Tetragonal Y3HfCu2 from first principles

This crystal was built from Sc3HfCu2 (P4/mmm) by replacing Sc by Y.

How was it computed?
r2SCAN: meta-GGA DFT, gave the structure
HSE06: hybrid DFT, relaxed for itself

Computing times, on virtual CPUs of a shared AMD EPYC server
Method | k-points | One run
r2SCAN | 13×13×4 | 76 s on 1 CPU
r2SCAN (second run) | 13×13×4 | 48 s on 1 CPU
HSE06 | 11×11×3 | 39 s on 8 CPUs
One run is the wall time to compute the 6-atom cell from scratch, at fixed geometry with those k-points, plus any analysis of its bands, orbitals and charges, which differs between methods.

The plasma energy is the unscreened one, from the bands' slopes on the Fermi surface, which was sampled on a fine grid of its own, and not on the k-mesh. It is not the plasmon's energy, which is shifted by transitions between bands. Among metals that have been measured, Drude fits to optical data mostly come within 10% of such values for simple and noble metals. They are up to about 40% lower for transition metals and their compounds, and lower still for strongly correlated ones. The mean over directions is a root mean square, and can be far from the value in any one direction: here the values in the basal plane and along c differ by a factor of up to 1.6. Spin-orbit coupling can matter with Hf: in tests on metals with 5d elements, it lowered the plasma energy by 5% typically and 17% at most. The product ρλ of resistivity and mean free path follows from the Fermi surface alone, which was sampled on a fine grid of its own, and not on the k-mesh. It assumes one mean free path λ for all electrons, and gives neither ρ nor λ by itself. The smaller it is, the less resistivity a thin film's or wire's surfaces add. As a guide to real films it is rough: among metals that have been measured, fits to resistivity against thickness match it for some, and are larger for most, at times tenfold. The mean over directions is a harmonic one, and can be far from the value in any one direction: here the values in the basal plane and along c differ by a factor of up to 2.8. Spin-orbit coupling can matter with Hf: in tests on W and Pt, it raised ρλ by 10 to 25%. HSE06 tends to make a metal's bands too wide and its moments too large, so a GGA is often nearer to measurement.

Where are the atoms?
The crystal is tetragonal (P4/mmm). Its primitive cell in fractional coordinates:
a, b, c = 3.426, 3.426, 11.629 Å; α, β, γ = 90°, 90°, 90°
Y 0 0 0
Y 0 0 0.3001
Y 0 0 0.6999
Cu 0.5 0.5 0.1498
Cu 0.5 0.5 0.8502
Hf 0.5 0.5 0.5

What does the calculation predict?
Property | Method and value
Formation energy (eV/atom) | r2SCAN gives −0.081, HSE06 gives −0.083
Volume per atom (Å³) | r2SCAN gives 22.75, HSE06 gives 23.23
Drude plasma energy (mean over directions), in eV | r2SCAN gives 3.69
Resistivity times mean free path, ρλ (mean over directions), in 10⁻¹⁶ Ω m² | r2SCAN gives 15.3

It has no band gap in r2SCAN, and the states at the Fermi level are mainly Y d and Hf d. It has none in HSE06 either.

What is known of its stability?
At 0 K, PBEsol in a DFT program finds an imaginary vibration in a supercell of 192 atoms, which may only come from too few k-points.